Relaxed structures: YPtSb

One point defect at a time was put into YPtSb: Pt vacancy; Y interstitial. The perfect cell has 48 atoms. Its lattice was held, and the atoms relaxed.

A neutral Pt vacancy in YPtSb (F-43m), 48-atom cell, relaxed in PBE:
{"group": "I-43m", "cell": {"a": 13.24}, "sites": [["Pt", "6b", 0, 0, 0.5], ["Pt", "24g", 0.0024, 0.2494, 0.2494], ["Sb", "8c", 0.1262, 0.1262, 0.8738], ["Sb", "24g", 0.125, 0.125, 0.3739], ["Y", "8c", 0.1175, 0.1175, 0.1175], ["Y", "24g", 0.1251, 0.1251, 0.6251]]}

A neutral Y interstitial in YPtSb (F-43m), 48-atom cell, spin-polarized, relaxed in PBE:
{"group": "I-43m", "cell": {"a": 13.24}, "sites": [["Pt", "8c", 0.2465, 0.2465, 0.2465], ["Pt", "12d", 0, 0.25, 0.5], ["Pt", "12e", 0, 0, 0.246], ["Sb", "8c", 0.1276, 0.1276, 0.1276], ["Sb", "24g", 0.1226, 0.3759, 0.3759], ["Y", "2a", 0, 0, 0], ["Y", "8c", 0.1347, 0.1347, 0.8653], ["Y", "24g", 0.1241, 0.1241, 0.3754]]}
